Relaxed structures: Ti3Mo3Co7

In Ti3Mo3Co7, every Co atom was replaced by Ni or Cu. Each began in the structure of Ti3Mo3Co7, and the atoms and the lattice relaxed within its symmetry.

Ti3Mo3Co7 (R3m), relaxed in LDA (VASP):
{"group": "R3m", "cell": {"a": 4.646, "c": 24.973}, "sites": [["Co", "3a", 0, 0, 0.9998], ["Co", "9b", 0.0001, 0.5, 0.5905], ["Co", "9b", 0.0005, 0.5003, 0.4095], ["Mo", "3a", 0, 0, 0.1641], ["Mo", "3a", 0, 0, 0.3468], ["Mo", "3a", 0, 0, 0.8346], ["Ti", "3a", 0, 0, 0.4494], ["Ti", "3a", 0, 0, 0.5505], ["Ti", "3a", 0, 0, 0.6545]]}

Ti3Mo3Cu7 (R3m), relaxed in PBEsol (Quantum ESPRESSO):
{"group": "R3m", "cell": {"a": 4.77, "c": 26.005}, "sites": [["Cu", "3a", 0, 0, 0], ["Cu", "9b", 0.0015, 0.5008, 0.4098], ["Cu", "9b", 0.168, 0.3359, 0.9238], ["Mo", "3a", 0, 0, 0.1682], ["Mo", "3a", 0, 0, 0.3467], ["Mo", "3a", 0, 0, 0.8326], ["Ti", "3a", 0, 0, 0.4501], ["Ti", "3a", 0, 0, 0.5447], ["Ti", "3a", 0, 0, 0.6567]]}

Ti3Mo3Cu7 (R3m), relaxed in LDA (VASP):
{"group": "R3m", "cell": {"a": 4.734, "c": 25.789}, "sites": [["Cu", "3a", 0, 0, 0], ["Cu", "9b", 0.0025, 0.5013, 0.4094], ["Cu", "9b", 0.1674, 0.3347, 0.9236], ["Mo", "3a", 0, 0, 0.1673], ["Mo", "3a", 0, 0, 0.6531], ["Mo", "3a", 0, 0, 0.8318], ["Ti", "3a", 0, 0, 0.3434], ["Ti", "3a", 0, 0, 0.4558], ["Ti", "3a", 0, 0, 0.5496]]}

Ti3Mo3Cu7 (R3m), relaxed in r2SCAN+rVV10 (our DFT code):
{"group": "R3m", "cell": {"a": 4.781, "c": 26.204}, "sites": [["Cu", "3a", 0, 0, 0.0001], ["Cu", "9b", 0.0012, 0.5006, 0.4096], ["Cu", "9b", 0.1678, 0.3357, 0.924], ["Mo", "3a", 0, 0, 0.1684], ["Mo", "3a", 0, 0, 0.346], ["Mo", "3a", 0, 0, 0.8323], ["Ti", "3a", 0, 0, 0.4495], ["Ti", "3a", 0, 0, 0.5454], ["Ti", "3a", 0, 0, 0.6575]]}
